Crystal record: Cs5AgCl4 (I4/mmm)

Cs5AgCl4 was built from Cs5AgBr4 (I4/mmm) by replacing Br by Cl.

How was it computed?
Our DFT code relaxed the cell in r2SCAN, with our DFT code's soft PAW datasets, plane waves to 500 eV, Gaussian smearing of 0.02 eV. That geometry also served for G0W0@r2SCAN (VASP). A copy was also relaxed with PBEsol (our DFT code).

Computing times, on virtual CPUs of a shared AMD EPYC server
Method | k-points | One run
r2SCAN (our DFT code) | 5×5×5 | 80 s on 1 CPU
PBEsol (our DFT code) | 5×5×5 | 46 s on 1 CPU
r2SCAN-L (VASP) | 5×5×5 | not given
HSE06 (our DFT code) | 3×3×3 | 45 s on 2 CPUs
DSH (our DFT code) | 3×3×3 | 1.8 min on 2 CPUs
G0W0@r2SCAN (VASP) | 2×2×2 | not given
evGW0@r2SCAN (VASP) | 2×2×2 | not given
One run is the wall time to compute the 10-atom cell from scratch, at fixed geometry with those k-points, plus any analysis of its bands, orbitals and charges, which differs between methods. One run of DSH (our DFT code) leaves out the run for its permittivity.

The G0W0@r2SCAN gap is rough, as its basis and k-mesh aren't fully converged.

Where are the atoms?
data_Cs5AgCl4
_symmetry_space_group_name_H-M 'I4/mmm'
_symmetry_Int_Tables_number 139
_cell_length_a 5.023
_cell_length_b 5.023
_cell_length_c 35.557
_cell_angle_alpha 90
_cell_angle_beta 90
_cell_angle_gamma 90
loop_
_atom_site_label
_atom_site_fract_x
_atom_site_fract_y
_atom_site_fract_z
Cl1 0 0 0.1015
Cl2 0 0 0.2984
Ag1 0 0 0.5
Cs1 0 0 0
Cs2 0 0 0.2004
Cs3 0 0 0.3959

What does the calculation predict?
Property | r2SCAN | G0W0@r2SCAN | PBEsol
Band gap (eV) | 1.68 | 3.45 | 1.37
Formation energy (eV/atom) | −1.754 | n/a | −1.557
Volume per atom (Å³) | 44.85 | n/a | 42.59
Bulk modulus (GPa) | n/a | n/a | 12
Harmonic-mean electron mass (m_e) | 0.405 | n/a | 0.359
Harmonic-mean hole mass (m_e) | 0.57 | n/a | 0.47

In r2SCAN the gap is direct; the valence edge is mainly Ag s; the conduction edge is mainly Cs s. The self-consistent evGW0@r2SCAN in the program VASP gives a band gap of 3.62 eV.

What is known of its stability?
At 0 K, r2SCAN finds a vibration that is very soft or unstable.